Relaxed structures: BaSrCuGe

Films of BaSrCuGe with (11-20) faces were cut to different thicknesses. Each has the bulk's composition, and bare surfaces. Indices refer to the conventional cell of the ordered crystal (R3m). The in-plane lattice was held at the bulk's, and all atoms relaxed.

BaSrCuGe (R3m), relaxed in PBEsol:
{"group": "R3m", "cell": {"a": 4.322, "c": 25.028}, "sites": [["Ba", "3a", 0, 0, 0.9987], ["Cu", "3a", 0, 0, 0.2453], ["Ge", "3a", 0, 0, 0.5801], ["Sr", "3a", 0, 0, 0.8337]]}

BaSrCuGe (R3m), relaxed in r2SCAN+rVV10:
{"group": "R3m", "cell": {"a": 4.359, "c": 25.345}, "sites": [["Ba", "3a", 0, 0, 0.9985], ["Cu", "3a", 0, 0, 0.2452], ["Ge", "3a", 0, 0, 0.5799], ["Sr", "3a", 0, 0, 0.8342]]}

The (11-20) surface of BaSrCuGe (R3m), 4.3 Å film, relaxed in r2SCAN:
8
Lattice="8.8907 0.0087 0 -2.1758 7.2876 0 0 0 15.159" pbc="T T F"
Ba 7.653 3.67 6.287
Ge 6.458 0.546 6.512
Sr 3.758 2.315 6.611
Cu 4.96 5.576 6.751
Cu 6.048 1.933 8.408
Sr 2.67 5.959 8.548
Ge 5.37 4.19 8.647
Ba 8.741 0.026 8.872

The (11-20) surface of BaSrCuGe (R3m), 4.3 Å film, relaxed in PBEsol:
8
Lattice="8.7072 -0.0045 0 -2.1417 7.1732 0 0 0 15.159" pbc="T T F"
Ba 7.481 3.609 6.315
Ge 6.334 0.519 6.481
Sr 3.685 2.313 6.589
Cu 4.838 5.437 6.73
Cu 5.909 1.851 8.429
Sr 2.615 5.899 8.57
Ge 5.264 4.106 8.678
Ba 8.552 0.022 8.844

The (11-20) surface of BaSrCuGe (R3m), 4.3 Å film, relaxed in r2SCAN+rVV10:
8
Lattice="8.8153 0.0052 0 -2.1602 7.2353 0 0 0 15.159" pbc="T T F"
Ba 7.591 3.66 6.279
Ge 6.41 0.532 6.496
Sr 3.717 2.302 6.595
Cu 4.912 5.517 6.756
Cu 5.992 1.899 8.403
Sr 2.637 5.92 8.564
Ge 5.33 4.149 8.663
Ba 8.671 0.042 8.88

The (11-20) surface of BaSrCuGe (R3m), 6.5 Å film, relaxed in r2SCAN:
12
Lattice="8.8907 0.0087 0 -2.1758 7.2876 0 0 0 17.318" pbc="T T F"
Ba 7.601 3.611 6.29
Ge 6.429 0.597 6.438
Sr 3.822 2.344 6.577
Cu 4.881 5.619 6.797
Ba 0.04 0.092 8.659
Cu 6.102 1.715 8.659
Ge 5.413 4.114 8.659
Sr 2.575 6.047 8.659
Cu 4.881 5.619 10.521
Sr 3.822 2.344 10.741
Ge 6.429 0.597 10.88
Ba 7.601 3.611 11.028

The (11-20) surface of BaSrCuGe (R3m), 6.5 Å film, relaxed in PBEsol:
12
Lattice="8.7072 -0.0045 0 -2.1417 7.1732 0 0 0 17.318" pbc="T T F"
Ba 7.45 3.559 6.323
Ge 6.3 0.579 6.435
Sr 3.717 2.318 6.588
Cu 4.78 5.493 6.773
Ba 0.024 0.084 8.659
Cu 5.973 1.674 8.659
Ge 5.306 4.044 8.659
Sr 2.513 5.94 8.659
Cu 4.78 5.493 10.545
Sr 3.717 2.318 10.73
Ge 6.3 0.579 10.883
Ba 7.45 3.559 10.995

The (11-20) surface of BaSrCuGe (R3m), 6.5 Å film, relaxed in r2SCAN+rVV10:
12
Lattice="8.8153 0.0052 0 -2.1602 7.2353 0 0 0 17.318" pbc="T T F"
Ba 7.552 3.6 6.291
Ge 6.374 0.587 6.439
Sr 3.771 2.331 6.569
Cu 4.839 5.567 6.799
Ba 0.049 0.098 8.659
Cu 6.046 1.694 8.659
Ge 5.37 4.075 8.659
Sr 2.537 5.988 8.659
Cu 4.839 5.567 10.519
Sr 3.771 2.331 10.749
Ge 6.374 0.587 10.879
Ba 7.552 3.6 11.027

The (11-20) surface of BaSrCuGe (R3m), 8.6 Å film, relaxed in r2SCAN:
16
Lattice="8.8907 0.0087 0 -2.1758 7.2876 0 0 0 19.477" pbc="T T F"
Ba 7.567 3.535 6.199
Ge 6.321 0.579 6.46
Sr 3.792 2.45 6.578
Cu 4.871 5.627 6.756
Ba 0.033 0.022 8.619
Ge 5.44 4.191 8.629
Cu 6.079 1.767 8.663
Sr 2.663 6.033 8.713
Ge 6.528 0.548 10.848
Sr 3.751 2.39 10.764
Cu 4.991 5.411 10.814
Ba -1.054 3.666 10.858
Cu 5.959 1.984 12.721
Sr 2.704 6.094 12.899
Ge 5.233 4.223 13.017
Ba 6.479 7.179 13.278

The (11-20) surface of BaSrCuGe (R3m), 8.6 Å film, relaxed in PBEsol:
16
Lattice="8.7072 -0.0045 0 -2.1417 7.1732 0 0 0 19.477" pbc="T T F"
Ba 7.411 3.507 6.27
Ge 6.21 0.563 6.474
Sr 3.695 2.408 6.61
Cu 4.766 5.501 6.761
Ba 0.052 0.019 8.626
Cu 5.951 1.724 8.67
Ge 5.322 4.116 8.665
Sr 2.565 5.922 8.712
Ge 6.392 0.529 10.812
Sr 3.636 2.336 10.765
Cu 4.88 5.31 10.807
Ba -1.019 3.605 10.851
Cu 5.837 1.915 12.716
Sr 2.624 5.995 12.867
Ge 5.14 4.15 13.003
Ba 6.34 7.094 13.207

The (11-20) surface of BaSrCuGe (R3m), 8.6 Å film, relaxed in r2SCAN+rVV10:
16
Lattice="8.8153 0.0052 0 -2.1602 7.2353 0 0 0 19.477" pbc="T T F"
Ba 7.515 3.53 6.207
Ge 6.27 0.573 6.463
Sr 3.745 2.436 6.572
Cu 4.83 5.577 6.762
Ba 0.048 0.025 8.624
Ge 5.391 4.153 8.639
Cu 6.025 1.746 8.666
Sr 2.62 5.977 8.715
Ge 6.471 0.535 10.838
Sr 3.7 2.36 10.762
Cu 4.945 5.363 10.811
Ba -1.032 3.643 10.853
Cu 5.91 1.959 12.715
Sr 2.665 6.053 12.905
Ge 5.19 4.191 13.014
Ba 6.435 7.147 13.27

The (11-20) surface of BaSrCuGe (R3m), 10.8 Å film, relaxed in r2SCAN:
20
Lattice="8.8907 0.0087 0 -2.1758 7.2876 0 0 0 21.636" pbc="T T F"
Ba 7.499 3.555 6.155
Ge 6.294 0.591 6.412
Sr 3.756 2.455 6.601
Cu 4.83 5.623 6.731
Ba -0.005 0.022 8.538
Cu 6.083 1.757 8.636
Ge 5.423 4.19 8.641
Sr 2.665 6.066 8.708
Ge 6.52 0.587 10.818
Sr 3.846 2.385 10.818
Ba -1.003 3.583 10.818
Cu 5.019 5.438 10.818
Sr 2.665 6.066 12.928
Cu 6.083 1.757 13
Ge 5.423 4.19 12.995
Ba -0.005 0.022 13.098
Cu 4.83 5.623 14.905
Sr 3.756 2.455 15.035
Ge 6.294 0.591 15.224
Ba 7.499 3.555 15.481

The (11-20) surface of BaSrCuGe (R3m), 10.8 Å film, relaxed in PBEsol:
20
Lattice="8.7072 -0.0045 0 -2.1417 7.1732 0 0 0 21.636" pbc="T T F"
Ba 7.342 3.525 6.225
Ge 6.177 0.578 6.446
Sr 3.655 2.421 6.639
Cu 4.728 5.5 6.754
Ba 0.01 0.021 8.573
Cu 5.956 1.716 8.656
Ge 5.313 4.115 8.683
Sr 2.576 5.951 8.729
Ge 6.389 0.569 10.818
Sr 3.72 2.321 10.818
Ba -0.957 3.526 10.818
Cu 4.907 5.335 10.818
Sr 2.576 5.951 12.907
Cu 5.956 1.716 12.98
Ge 5.313 4.115 12.953
Ba 0.01 0.021 13.063
Cu 4.728 5.5 14.882
Sr 3.655 2.421 14.997
Ge 6.177 0.578 15.191
Ba 7.342 3.525 15.411

The (11-20) surface of BaSrCuGe (R3m), 10.8 Å film, relaxed in r2SCAN+rVV10:
20
Lattice="8.8153 0.0052 0 -2.1602 7.2353 0 0 0 21.636" pbc="T T F"
Ba 7.452 3.549 6.171
Ge 6.243 0.587 6.426
Sr 3.709 2.444 6.601
Cu 4.792 5.575 6.746
Ba 0.012 0.026 8.555
Cu 6.028 1.738 8.646
Ge 5.376 4.153 8.656
Sr 2.621 6.009 8.715
Ge 6.46 0.574 10.818
Sr 3.787 2.355 10.818
Ba -0.977 3.557 10.818
Cu 4.973 5.387 10.818
Sr 2.621 6.009 12.921
Cu 6.028 1.738 12.99
Ge 5.376 4.153 12.98
Ba 0.012 0.026 13.081
Cu 4.792 5.575 14.89
Sr 3.709 2.444 15.035
Ge 6.243 0.587 15.21
Ba 7.452 3.549 15.465
